Relaxed structures: TaWS4

One point defect at a time was put into TaWS4: S vacancy (next to 3 Ta); S vacancy (next to 3 W); W vacancy. The perfect cell has 24 atoms. Its lattice was held, and the atoms relaxed.

TaWS4 (P-6m2), relaxed in optB88-vdW (SIESTA):
{"group": "P-6m2", "cell": {"a": 3.272, "c": 12.305}, "sites": [["S", "2g", 0, 0, 0.3706], ["S", "2h", "1/3", "2/3", 0.1268], ["Ta", "1d", "1/3", "2/3", 0.5], ["W", "1a", 0, 0, 0]]}

A neutral S vacancy (next to 3 Ta) in TaWS4 (P-6m2), 24-atom cell, relaxed in r2SCAN+D3(BJ) (VASP):
{"group": "P3m1", "cell": {"a": 6.491, "c": 12.287}, "sites": [["S", "1a", 0, 0, 0.5993], ["S", "1c", "2/3", "1/3", 0.1249], ["S", "1c", "2/3", "1/3", 0.8751], ["S", "3d", 0.1664, 0.3327, 0.875], ["S", "3d", 0.1666, 0.3332, 0.1249], ["S", "3d", 0.5002, 0.0005, 0.6349], ["S", "3d", 0.502, 0.0041, 0.371], ["Ta", "1c", "2/3", "1/3", 0.503], ["Ta", "3d", 0.1822, 0.3645, 0.5036], ["W", "1a", 0, 0, 0], ["W", "3d", 0.5001, 0.0002, 0.9998]]}

A neutral S vacancy (next to 3 Ta) in TaWS4 (P-6m2), 24-atom cell, relaxed in optB88-vdW (SIESTA):
{"group": "P3m1", "cell": {"a": 6.544, "c": 12.305}, "sites": [["S", "1a", 0, 0, 0.6], ["S", "1c", "2/3", "1/3", 0.1271], ["S", "1c", "2/3", "1/3", 0.8737], ["S", "3d", 0.1663, 0.3327, 0.8735], ["S", "3d", 0.1665, 0.333, 0.1274], ["S", "3d", 0.5002, 0.0005, 0.6354], ["S", "3d", 0.502, 0.004, 0.3692], ["Ta", "1c", "2/3", "1/3", 0.5027], ["Ta", "3d", 0.1822, 0.3643, 0.5027], ["W", "1a", 0, 0, 0.0005], ["W", "3d", 0.5, 0, 0.0003]]}

A neutral S vacancy (next to 3 W) in TaWS4 (P-6m2), 24-atom cell, relaxed in optB88-vdW (SIESTA):
{"group": "P3m1", "cell": {"a": 6.544, "c": 12.305}, "sites": [["S", "1a", 0, 0, 0.1245], ["S", "1b", "1/3", "2/3", 0.3721], ["S", "1b", "1/3", "2/3", 0.6307], ["S", "3d", 0.0025, 0.5012, 0.8724], ["S", "3d", 0.333, 0.1665, 0.372], ["S", "3d", 0.3331, 0.1666, 0.6312], ["S", "3d", 0.503, 0.0059, 0.1245], ["Ta", "1a", 0, 0, 0.5018], ["Ta", "3d", 0.5001, 0.0003, 0.5014], ["W", "1b", "1/3", "2/3", 0.999], ["W", "3d", 0.3264, 0.1632, 0.9979]]}

A neutral W vacancy in TaWS4 (P-6m2), 24-atom cell, relaxed in optB88-vdW (SIESTA):
{"group": "P-6m2", "cell": {"a": 6.544, "c": 12.305}, "sites": [["S", "2h", "1/3", "2/3", 0.1233], ["S", "2i", "2/3", "1/3", 0.3721], ["S", "6n", 0.1672, 0.3345, 0.3699], ["S", "6n", 0.3236, 0.1618, 0.1268], ["Ta", "1d", "1/3", "2/3", 0.5], ["Ta", "3k", 0.3285, 0.1642, 0.5], ["W", "3j", 0.1592, 0.3184, 0]]}
